Relaxed structures: La4Pt3Zn

One point defect at a time was put into La4Pt3Zn: La vacancy (next to 3 Pt and 4 Zn); Pt vacancy (site 1 of 3); Pt vacancy (site 3 of 3). The perfect cell has 32 atoms. Its lattice was held, and the atoms relaxed.

La4Pt3Zn (Pmm2), relaxed in r2SCAN:
{"group": "Pmm2", "cell": {"a": 4.018, "b": 4.566, "c": 11.274}, "sites": [["La", "1a", 0, 0, 0.2822], ["La", "1b", 0, 0.5, 0.9999], ["La", "1c", 0.5, 0, 0.766], ["La", "1d", 0.5, 0.5, 0.5047], ["Pt", "1a", 0, 0, 0.5461], ["Pt", "1b", 0, 0.5, 0.7297], ["Pt", "1d", 0.5, 0.5, 0.2099], ["Zn", "1c", 0.5, 0, 0.0684]]}

A neutral La vacancy (next to 3 Pt and 4 Zn) in La4Pt3Zn (Pmm2), 32-atom cell, relaxed in r2SCAN:
{"group": "Fmm2", "cell": {"a": 9.132, "b": 16.073, "c": 22.547}, "sites": [["La", "4a", 0, 0, 0.4978], ["La", "8b", 0.25, 0.25, 0.3595], ["La", "8c", 0, 0.125, 0.7459], ["La", "8c", 0, 0.1255, 0.2507], ["La", "8c", 0, 0.2391, 0.499], ["La", "8d", 0.2362, 0, 0.8607], ["La", "16e", 0.2405, 0.1238, 0.1151], ["Pt", "4a", 0, 0, 0.1519], ["Pt", "4a", 0, 0, 0.6312], ["Pt", "8b", 0.25, 0.25, 0.2253], ["Pt", "8c", 0, 0.1199, 0.3929], ["Pt", "8c", 0, 0.131, 0.8908], ["Pt", "8c", 0, 0.2462, 0.6329], ["Pt", "8d", 0.2437, 0, 0.7284], ["Zn", "16e", 0.2257, 0.1195, 0.9682]]}

A neutral La vacancy (next to 3 Pt and 4 Zn) in La4Pt3Zn (Pmm2), 32-atom cell, relaxed in PBEsol:
{"group": "Fmm2", "cell": {"a": 9.042, "b": 15.879, "c": 22.141}, "sites": [["La", "4a", 0, 0, 0.499], ["La", "8b", 0.25, 0.25, 0.3594], ["La", "8c", 0, 0.1254, 0.7466], ["La", "8c", 0, 0.1254, 0.251], ["La", "8c", 0, 0.24, 0.4991], ["La", "8d", 0.2371, 0, 0.86], ["La", "16e", 0.2408, 0.1235, 0.1148], ["Pt", "4a", 0, 0, 0.1509], ["Pt", "4a", 0, 0, 0.6331], ["Pt", "8b", 0.25, 0.25, 0.2245], ["Pt", "8c", 0, 0.1194, 0.3932], ["Pt", "8c", 0, 0.1308, 0.8903], ["Pt", "8c", 0, 0.2463, 0.6338], ["Pt", "8d", 0.2437, 0, 0.7276], ["Zn", "16e", 0.2273, 0.1186, 0.9682]]}

A neutral Pt vacancy (site 1 of 3) in La4Pt3Zn (Pmm2), 32-atom cell, relaxed in r2SCAN:
{"group": "Fmm2", "cell": {"a": 9.132, "b": 16.073, "c": 22.547}, "sites": [["La", "4a", 0, 0, 0.0006], ["La", "4a", 0, 0, 0.4954], ["La", "8b", 0.25, 0.25, 0.3598], ["La", "8c", 0, 0.1249, 0.7476], ["La", "8c", 0, 0.126, 0.249], ["La", "8c", 0, 0.2473, 0.4996], ["La", "8d", 0.246, 0, 0.8581], ["La", "16e", 0.2402, 0.1284, 0.1181], ["Pt", "4a", 0, 0, 0.1361], ["Pt", "8b", 0.25, 0.25, 0.2278], ["Pt", "8c", 0, 0.1228, 0.3949], ["Pt", "8c", 0, 0.1248, 0.8936], ["Pt", "8c", 0, 0.2443, 0.6346], ["Pt", "8d", 0.2483, 0, 0.725], ["Zn", "16e", 0.2479, 0.1236, 0.9666]]}

A neutral Pt vacancy (site 1 of 3) in La4Pt3Zn (Pmm2), 32-atom cell, relaxed in PBEsol:
{"group": "Fmm2", "cell": {"a": 9.042, "b": 15.879, "c": 22.141}, "sites": [["La", "4a", 0, 0, 0.0011], ["La", "4a", 0, 0, 0.4969], ["La", "8b", 0.25, 0.25, 0.3593], ["La", "8c", 0, 0.1247, 0.7482], ["La", "8c", 0, 0.1258, 0.2492], ["La", "8c", 0, 0.2481, 0.5002], ["La", "8d", 0.2468, 0, 0.8578], ["La", "16e", 0.2417, 0.1276, 0.1174], ["Pt", "4a", 0, 0, 0.137], ["Pt", "8b", 0.25, 0.25, 0.2268], ["Pt", "8c", 0, 0.1228, 0.3949], ["Pt", "8c", 0, 0.1246, 0.8932], ["Pt", "8c", 0, 0.2452, 0.6358], ["Pt", "8d", 0.2478, 0, 0.7245], ["Zn", "16e", 0.2485, 0.1237, 0.9666]]}

A neutral Pt vacancy (site 3 of 3) in La4Pt3Zn (Pmm2), 32-atom cell, relaxed in r2SCAN:
{"group": "Fmm2", "cell": {"a": 9.132, "b": 16.073, "c": 22.547}, "sites": [["La", "4a", 0, 0, 0.3734], ["La", "4a", 0, 0, 0.8671], ["La", "8b", 0.25, 0.25, 0.2428], ["La", "8c", 0, 0.1258, 0.125], ["La", "8c", 0, 0.1269, 0.6268], ["La", "8c", 0, 0.2464, 0.8728], ["La", "8d", 0.2442, 0, 0.241], ["La", "16e", 0.2387, 0.1289, 0.4847], ["Pt", "4a", 0, 0, 0.5198], ["Pt", "8c", 0, 0.1228, 0.7601], ["Pt", "8c", 0, 0.1265, 0.2587], ["Pt", "8c", 0, 0.2464, 0.0169], ["Pt", "16e", 0.2479, 0.1242, 0.3528], ["Zn", "8b", 0.25, 0.25, 0.0924], ["Zn", "8d", 0.2467, 0, 0.5918]]}

A neutral Pt vacancy (site 3 of 3) in La4Pt3Zn (Pmm2), 32-atom cell, relaxed in PBEsol:
{"group": "Fmm2", "cell": {"a": 9.042, "b": 15.879, "c": 22.141}, "sites": [["La", "4a", 0, 0, 0.3735], ["La", "4a", 0, 0, 0.8687], ["La", "8b", 0.25, 0.25, 0.2419], ["La", "8c", 0, 0.1257, 0.1257], ["La", "8c", 0, 0.1266, 0.627], ["La", "8c", 0, 0.2471, 0.8731], ["La", "8d", 0.2451, 0, 0.2403], ["La", "16e", 0.2399, 0.1281, 0.4844], ["Pt", "4a", 0, 0, 0.5191], ["Pt", "8c", 0, 0.1228, 0.7612], ["Pt", "8c", 0, 0.1265, 0.26], ["Pt", "8c", 0, 0.2466, 0.017], ["Pt", "16e", 0.2483, 0.1243, 0.3519], ["Zn", "8b", 0.25, 0.25, 0.0922], ["Zn", "8d", 0.2479, 0, 0.592]]}
